Relaxed structures: ZnWO4

In ZnWO4, one Zn atom in 4 was replaced by As, Te or Pt. All runs used one cell of 24 atoms, in which the atoms and the lattice relaxed.

As substituting for Zn in ZnWO4 (P2/c), 1 in 4, spin-polarized, relaxed in r2SCAN:
24
Lattice="-4.6082 0.024 -4.9856 4.8465 0.0192 -5.1121 4.7306 -5.7095 -0.0388" pbc="T T T"
W 2.614 -3.766 -8.875
Zn 0.207 -0.998 -8.928
O 3.65 -5.106 -8.45
O 3.604 -2.31 -7.918
O 1.589 -3.487 -7.232
O 1.366 -0.75 -7.192
W 2.465 -1.841 -6.358
As 4.705 -4.753 -6.033
O 3.74 -0.77 -5.697
O -1.235 -3.398 -5.4
O -0.936 -0.578 -5.441
O 3.556 -3.501 -5.281
O 1.511 -2.198 -4.766
O 6.231 -2.187 -4.847
O 5.777 -4.935 -4.61
O 1.242 -4.931 -4.543
W 2.405 -3.856 -3.724
Zn 0.12 -1.056 -3.662
O 3.577 -4.968 -2.965
O 3.526 -2.188 -2.849
O 1.415 -3.289 -2.287
O 1.222 -0.652 -2.008
Zn 4.77 -4.685 -1.311
W 2.438 -1.828 -1.334

As substituting for Zn in ZnWO4 (P2/c), 1 in 4, spin-polarized, relaxed in PBEsol:
24
Lattice="-4.6037 0.0222 -4.976 4.8197 0.026 -5.0818 4.7099 -5.6856 -0.0257" pbc="T T T"
Zn 0.192 -0.977 -8.878
W 2.569 -3.745 -8.828
O 3.631 -5.07 -8.357
O 3.567 -2.29 -7.873
O 1.547 -3.459 -7.199
O 1.32 -0.719 -7.13
W 2.445 -1.826 -6.307
As 4.712 -4.74 -6.07
O 3.716 -0.741 -5.649
O -1.245 -3.394 -5.373
O -0.944 -0.594 -5.448
O 3.524 -3.471 -5.285
O 6.196 -2.168 -4.799
O 1.48 -2.186 -4.721
O 5.768 -4.909 -4.595
O 1.224 -4.915 -4.522
W 2.405 -3.836 -3.716
Zn 0.087 -1.032 -3.655
O 3.584 -4.964 -2.963
O 3.498 -2.189 -2.852
O 1.407 -3.308 -2.245
O 1.203 -0.654 -2.002
Zn 4.741 -4.669 -1.286
W 2.417 -1.825 -1.322

As substituting for Zn in ZnWO4 (P2/c), 1 in 4, spin-polarized, relaxed in r2SCAN+D3(BJ)-ATM:
24
Lattice="-4.5996 0.0218 -4.9798 4.8316 0.0196 -5.1007 4.7173 -5.6912 -0.037" pbc="T T T"
W 2.601 -3.759 -8.856
Zn 0.203 -0.995 -8.913
O 3.638 -5.097 -8.427
O 3.592 -2.302 -7.901
O 1.575 -3.475 -7.216
O 1.354 -0.74 -7.178
W 2.454 -1.832 -6.343
As 4.693 -4.738 -6.029
O 3.728 -0.76 -5.684
O -1.233 -3.391 -5.393
O -0.938 -0.576 -5.437
O 3.545 -3.485 -5.273
O 1.499 -2.189 -4.753
O 6.21 -2.18 -4.835
O 5.76 -4.923 -4.603
O 1.235 -4.921 -4.538
W 2.397 -3.847 -3.718
Zn 0.115 -1.049 -3.656
O 3.568 -4.961 -2.962
O 3.518 -2.187 -2.845
O 1.406 -3.283 -2.28
O 1.219 -0.648 -2.005
Zn 4.753 -4.672 -1.306
W 2.431 -1.823 -1.33

Te substituting for Zn in ZnWO4 (P2/c), 1 in 4, relaxed in r2SCAN:
24
Lattice="-4.6404 -0.0182 -5.0147 4.9114 0.0407 -5.1702 4.741 -5.6276 -0.0661" pbc="T T T"
Zn 0.219 -1.03 -9.007
W 2.619 -3.68 -8.907
O 3.734 -5.022 -8.471
O 3.598 -2.266 -7.936
O 1.578 -3.431 -7.286
O 1.277 -0.643 -7.154
Te 4.884 -4.762 -6.32
W 2.5 -1.812 -6.308
O 3.767 -0.704 -5.732
O -0.957 -0.627 -5.516
O -1.289 -3.404 -5.423
O 3.508 -3.357 -5.328
O 6.292 -2.139 -4.875
O 5.888 -4.902 -4.668
O 1.446 -2.146 -4.749
O 1.245 -4.895 -4.593
W 2.436 -3.82 -3.813
Zn 0.074 -1.051 -3.647
O 3.63 -4.927 -3.047
O 3.523 -2.15 -2.889
O 1.437 -3.308 -2.312
O 1.191 -0.662 -1.982
W 2.434 -1.827 -1.365
Zn 4.771 -4.585 -1.331

Te substituting for Zn in ZnWO4 (P2/c), 1 in 4, relaxed in PBEsol:
24
Lattice="-4.6218 -0.0037 -4.9665 4.9138 0.0077 -5.1409 4.761 -5.6593 -0.0851" pbc="T T T"
W 2.631 -3.736 -8.861
Zn 0.25 -1.044 -8.935
O 3.827 -5.036 -8.294
O 3.609 -2.275 -7.896
O 1.594 -3.452 -7.252
O 1.31 -0.664 -7.125
Te 4.933 -4.786 -6.361
W 2.536 -1.838 -6.275
O 3.779 -0.698 -5.674
O -0.962 -0.656 -5.475
O -1.265 -3.432 -5.357
O 3.53 -3.356 -5.326
O 6.281 -2.223 -4.86
O 1.448 -2.17 -4.732
O 5.968 -4.989 -4.595
O 1.275 -4.92 -4.585
W 2.471 -3.821 -3.812
Zn 0.081 -1.051 -3.654
O 3.665 -4.934 -3.045
O 3.511 -2.174 -2.889
O 1.436 -3.351 -2.292
O 1.184 -0.688 -1.977
W 2.423 -1.838 -1.352
Zn 4.78 -4.617 -1.334

Te substituting for Zn in ZnWO4 (P2/c), 1 in 4, relaxed in r2SCAN+D3(BJ)-ATM:
24
Lattice="-4.6299 -0.0179 -5.0036 4.9021 0.0357 -5.1605 4.7342 -5.6151 -0.0693" pbc="T T T"
Zn 0.222 -1.031 -8.989
W 2.616 -3.679 -8.889
O 3.734 -5.019 -8.445
O 3.595 -2.264 -7.92
O 1.574 -3.425 -7.272
O 1.274 -0.638 -7.143
Te 4.88 -4.751 -6.319
W 2.498 -1.809 -6.294
O 3.762 -0.697 -5.72
O -0.955 -0.626 -5.504
O -1.282 -3.399 -5.41
O 3.505 -3.345 -5.317
O 6.277 -2.141 -4.868
O 5.883 -4.899 -4.662
O 1.439 -2.144 -4.739
O 1.245 -4.89 -4.589
W 2.434 -3.815 -3.809
Zn 0.074 -1.048 -3.643
O 3.627 -4.922 -3.045
O 3.519 -2.151 -2.885
O 1.433 -3.305 -2.307
O 1.191 -0.659 -1.982
W 2.431 -1.823 -1.363
Zn 4.762 -4.577 -1.331

Pt substituting for Zn in ZnWO4 (P2/c), 1 in 4, relaxed in r2SCAN:
24
Lattice="-4.5882 0 -4.8691 4.8093 0 -4.9788 4.6988 -5.8152 -0.0548" pbc="T T T"
Zn 0.207 -1.097 -8.675
W 2.543 -3.896 -8.644
O 3.736 -5.042 -7.87
O 3.537 -2.315 -7.724
O 1.498 -3.524 -7.097
O 1.327 -0.79 -7.007
Pt 4.837 -4.923 -6.21
W 2.493 -1.872 -6.155
O 3.675 -0.716 -5.441
O -1.051 -0.79 -5.303
O -1.221 -3.524 -5.213
O 3.472 -3.476 -5.243
O 6.137 -2.315 -4.696
O 1.422 -2.256 -4.637
O 1.246 -5.047 -4.486
O 5.938 -5.042 -4.549
W 2.432 -3.943 -3.72
Zn 0.069 -1.097 -3.635
O 3.619 -5.047 -2.955
O 3.443 -2.256 -2.804
O 1.392 -3.476 -2.197
O 1.189 -0.716 -2
Zn 4.726 -4.748 -1.286
W 2.371 -1.872 -1.286

Pt substituting for Zn in ZnWO4 (P2/c), 1 in 4, relaxed in PBEsol:
24
Lattice="-4.5717 0 -4.8862 4.7717 0 -4.9772 4.6717 -5.7697 -0.0455" pbc="T T T"
W 2.511 -3.859 -8.653
Zn 0.191 -1.054 -8.688
O 3.71 -5.022 -7.885
O 3.503 -2.294 -7.742
O 1.471 -3.496 -7.092
O 1.297 -0.759 -6.998
Pt 4.797 -4.897 -6.21
W 2.466 -1.871 -6.159
O 3.653 -0.709 -5.45
O 3.463 -3.465 -5.266
O -1.047 -0.759 -5.332
O -1.221 -3.496 -5.237
O 6.091 -2.294 -4.678
O 1.401 -2.242 -4.627
O 1.224 -5.013 -4.485
O 5.884 -5.022 -4.535
W 2.411 -3.897 -3.722
Zn 0.059 -1.054 -3.641
O 3.597 -5.013 -2.958
O 3.42 -2.242 -2.816
O 1.359 -3.465 -2.178
O 1.169 -0.709 -1.993
Zn 4.697 -4.734 -1.278
W 2.355 -1.871 -1.284

Pt substituting for Zn in ZnWO4 (P2/c), 1 in 4, relaxed in r2SCAN+D3(BJ)-ATM:
24
Lattice="-4.5796 0 -4.8707 4.7904 0 -4.971 4.685 -5.7899 -0.0502" pbc="T T T"
Zn 0.197 -1.079 -8.669
W 2.527 -3.88 -8.637
O 3.722 -5.031 -7.867
O 3.523 -2.306 -7.719
O 1.485 -3.51 -7.088
O 1.317 -0.78 -7.001
Pt 4.817 -4.905 -6.201
W 2.481 -1.864 -6.149
O 3.661 -0.706 -5.438
O -1.053 -0.78 -5.302
O -1.221 -3.51 -5.214
O 3.463 -3.462 -5.24
O 6.111 -2.306 -4.684
O 1.41 -2.246 -4.63
O 1.237 -5.032 -4.48
O 5.912 -5.031 -4.536
W 2.422 -3.926 -3.716
Zn 0.067 -1.079 -3.633
O 3.606 -5.032 -2.952
O 3.433 -2.246 -2.801
O 1.38 -3.462 -2.192
O 1.182 -0.706 -1.994
Zn 4.711 -4.736 -1.28
W 2.363 -1.864 -1.283
